Relaxed structures: Rb6AlSb3

One point defect at a time was put into Rb6AlSb3: Sb vacancy (8-fold site); Rb interstitial. The perfect cell has 40 atoms. Its lattice was held, and the atoms relaxed.

A neutral Sb vacancy (8-fold site) in Rb6AlSb3 (P21/m), 40-atom cell, spin-polarized, relaxed in r2SCAN:
39
Lattice="-10.7034 6.2711 0.0037 10.7034 6.2711 -0.0037 2.3191 -6.2711 -12.207" pbc="T T T"
Rb 8.995 1.546 -11.94
Rb -1.708 1.589 -11.936
Rb 2.543 4.703 -11.336
Rb 2.637 -1.568 -11.244
Sb -5.308 1.508 -10.708
Sb 5.395 1.628 -10.712
Rb -0.797 4.703 -9.566
Rb -0.844 -1.568 -9.499
Sb 1.019 1.552 -9.43
Sb 11.722 1.584 -9.434
Al -7.169 1.559 -8.77
Al 3.535 1.577 -8.774
Rb 5.629 -1.568 -8.275
Rb 5.627 4.703 -8.147
Rb -2.945 1.55 -7.709
Rb 7.758 1.585 -7.713
Rb 1.856 -1.568 -6.727
Rb 1.904 4.703 -6.613
Sb 4.248 1.52 -6.229
Sb -6.456 1.615 -6.225
Sb -1.886 4.703 -6.007
Sb 8.879 4.703 -5.89
Rb 0.365 1.616 -5.707
Rb 0.365 7.791 -5.707
Rb -5.162 4.703 -4.55
Rb 5.274 4.703 -4.384
Rb -3.167 1.378 -3.912
Rb -3.167 8.028 -3.912
Al -1.243 4.703 -3.458
Al 9.889 4.703 -3.287
Rb 2.827 1.413 -2.764
Sb 1.284 4.703 -2.783
Rb 2.827 7.994 -2.764
Sb -3.1 4.703 -1.514
Sb 7.719 4.703 -1.429
Rb -0.473 1.691 -0.905
Rb -0.473 7.716 -0.905
Rb 3.992 4.703 -0.321
Rb -6.605 4.703 -0.185

A neutral Sb vacancy (8-fold site) in Rb6AlSb3 (P21/m), 40-atom cell, spin-polarized, relaxed in PBEsol:
39
Lattice="-10.5989 6.1944 0.0112 10.5989 6.1944 -0.0112 2.3051 -6.1944 -12.0452" pbc="T T T"
Rb 8.902 1.519 -11.805
Rb -1.697 1.578 -11.794
Rb 2.54 4.646 -11.155
Rb 2.623 -1.549 -11.074
Sb -5.258 1.492 -10.587
Sb 5.341 1.605 -10.598
Rb -0.83 -1.549 -9.378
Rb -0.795 4.646 -9.446
Sb 0.983 1.536 -9.311
Sb 11.582 1.561 -9.322
Al 3.497 1.547 -8.658
Al -7.102 1.55 -8.647
Rb 5.576 -1.549 -8.184
Rb 5.556 4.646 -8.067
Rb -2.925 1.524 -7.623
Rb 7.674 1.573 -7.634
Rb 1.861 -1.549 -6.633
Rb 1.904 4.646 -6.539
Sb 4.216 1.503 -6.12
Sb -6.383 1.595 -6.109
Sb -1.866 4.646 -5.956
Sb 8.79 4.646 -5.817
Rb 0.364 1.609 -5.635
Rb 0.364 7.683 -5.635
Rb -5.098 4.646 -4.468
Rb 5.222 4.646 -4.312
Rb -3.157 1.391 -3.855
Rb -3.157 7.901 -3.855
Al -1.217 4.646 -3.412
Al 9.781 4.646 -3.25
Rb 2.827 1.398 -2.71
Sb 1.307 4.646 -2.746
Rb 2.827 7.894 -2.71
Sb -3.052 4.646 -1.467
Sb 7.67 4.646 -1.414
Rb -0.453 1.679 -0.885
Rb -0.453 7.613 -0.885
Rb 3.962 4.646 -0.313
Rb -6.513 4.646 -0.166

A neutral Rb interstitial in Rb6AlSb3 (P21/m), 40-atom cell, relaxed in r2SCAN:
41
Lattice="-10.7034 6.2711 0.0037 10.7034 6.2711 -0.0037 2.3191 -6.2711 -12.207" pbc="T T T"
Rb 1.137 -1.491 -11.952
Rb -1.604 1.643 -12.009
Rb 9.099 1.645 -12.011
Rb 2.778 4.781 -11.135
Sb -5.056 1.59 -10.614
Sb 5.648 1.698 -10.617
Rb 3.869 -1.492 -10.529
Sb 1.139 -4.403 -9.505
Sb 1.139 1.42 -9.505
Rb -0.565 4.78 -9.529
Rb -1.143 -1.49 -9.327
Al -7.039 1.569 -8.786
Al 3.665 1.72 -8.79
Rb 5.728 4.779 -8.139
Rb -4.752 4.782 -7.862
Rb 7.953 1.637 -7.721
Rb -2.753 1.652 -7.717
Rb 1.834 -1.492 -6.861
Rb 2.012 4.779 -6.448
Sb -6.383 1.585 -6.242
Sb 4.32 1.704 -6.246
Sb -1.709 4.78 -5.998
Sb 8.834 4.78 -5.904
Rb 0.549 1.587 -5.523
Rb 0.549 7.971 -5.52
Rb -5.943 4.78 -4.556
Rb 5.447 4.78 -4.446
Rb -3.27 1.692 -4.049
Rb -3.271 7.867 -4.049
Al -1.309 4.78 -3.423
Al 9.558 4.78 -3.393
Sb -9.301 4.78 -2.815
Rb 3.265 1.672 -2.643
Rb 3.267 7.887 -2.642
Sb 1.17 4.78 -2.489
Sb -3.601 4.779 -1.945
Sb 7.733 4.78 -1.471
Rb -0.06 1.436 -0.925
Rb -0.057 8.124 -0.923
Rb 4.266 4.779 -0.365
Rb -6.704 4.779 -0.224
